Relaxed structures: SrCaIr3O8

One point defect at a time was put into SrCaIr3O8: Ir vacancy; Ca-on-Ir antisite. The perfect cell has 26 atoms. Its lattice was held, and the atoms relaxed.

A neutral Ir vacancy in SrCaIr3O8 (R3m), 26-atom cell, relaxed in PBEsol:
25
Lattice="3.15 -5.4559 0 3.15 5.4559 0 -3.15 -1.8186 10.1033" pbc="T T T"
Ir 1.622 -2.747 0.023
Ir 3.19 -0.031 0.023
O 3.04 -1.755 0.962
O 4.623 0.968 0.997
O 1.861 0.648 1.12
O 3.519 3.521 1.12
Ca 0.018 -0.01 2.248
Sr 3.115 1.839 2.815
O 1.761 -4.654 4.037
O 3.126 -1.805 4.143
O -0.025 -1.561 4.05
O 1.34 0.802 4.05
Ir 3.125 -3.624 5.059
Ir 1.553 -0.897 5.065
Ir 4.702 -0.894 5.059
O 1.706 -2.63 6.025
O 3.13 -0.163 6.025
O -0.024 0.014 5.961
O 1.403 2.827 6.03
Ca -0.018 -3.627 7.255
Sr 3.151 -1.819 7.949
O -0.272 -5.178 8.928
O 1.198 -2.632 8.928
O -1.366 -2.848 9.092
O 0.196 -0.113 9.209

A neutral Ca-on-Ir antisite in SrCaIr3O8 (R3m), 26-atom cell, relaxed in PBEsol:
26
Lattice="3.15 -5.4559 0 3.15 5.4559 0 -3.15 -1.8186 10.1033" pbc="T T T"
Ir 1.586 -2.731 0.015
Ir 3.158 -0.008 0.015
Ca 1.576 2.728 0.004
O 2.971 -1.715 0.999
O 4.611 0.975 0.961
O 1.81 0.803 1.156
O 3.36 3.487 1.156
Ca 0.077 -0.045 2.256
Sr 3.199 1.79 2.894
O 1.829 -4.693 4.024
O 3.152 -1.82 4.135
O -0.002 -1.588 4.071
O 1.375 0.796 4.071
Ir -1.574 -0.907 5.061
Ir 1.577 -0.91 5.065
Ir -0.001 1.817 5.061
O 1.707 -2.657 6.005
O 3.154 -0.149 6.005
O -0.001 0.001 5.97
O 1.392 2.833 6.046
Ca -0.065 -3.6 7.234
Sr 3.096 -1.788 7.9
O -0.201 -5.172 8.904
O 1.229 -2.696 8.904
O -1.414 -2.821 9.124
O 0.198 -0.114 9.15
